Relaxed structures: CoAgCu

In CoAgCu, every Ag atom was replaced by In, Pt or Au. Each began in the structure of CoAgCu, and the atoms and the lattice relaxed within its symmetry.

CoAgCu (P3m1), spin-polarized, relaxed in PBE (Quantum ESPRESSO):
{"group": "P3m1", "cell": {"a": 2.684, "c": 6.591}, "sites": [["Ag", "1c", "2/3", "1/3", 0.6668], ["Co", "1a", 0, 0, 0.0156], ["Cu", "1b", "1/3", "2/3", 0.3176]]}

CoInCu (P3m1), spin-polarized, unstable to distortion according to a learned potential, relaxed in PBE (Quantum ESPRESSO):
{"group": "P3m1", "cell": {"a": 2.908, "c": 12.592}, "sites": [["Co", "1a", 0, 0, 0.0076], ["Co", "1a", 0, 0, 0.5075], ["Cu", "1b", "1/3", "2/3", 0.1561], ["Cu", "1b", "1/3", "2/3", 0.6559], ["In", "1c", "2/3", "1/3", 0.3365], ["In", "1c", "2/3", "1/3", 0.8365]]}

CoPtCu (P3m1), held on the lattice of CoAgCu, spin-polarized, relaxed in PBE (Quantum ESPRESSO):
{"group": "P3m1", "cell": {"a": 2.684, "c": 6.589}, "sites": [["Co", "1a", 0, 0, 0.0049], ["Cu", "1b", "1/3", "2/3", 0.322], ["Pt", "1c", "2/3", "1/3", 0.6731]]}
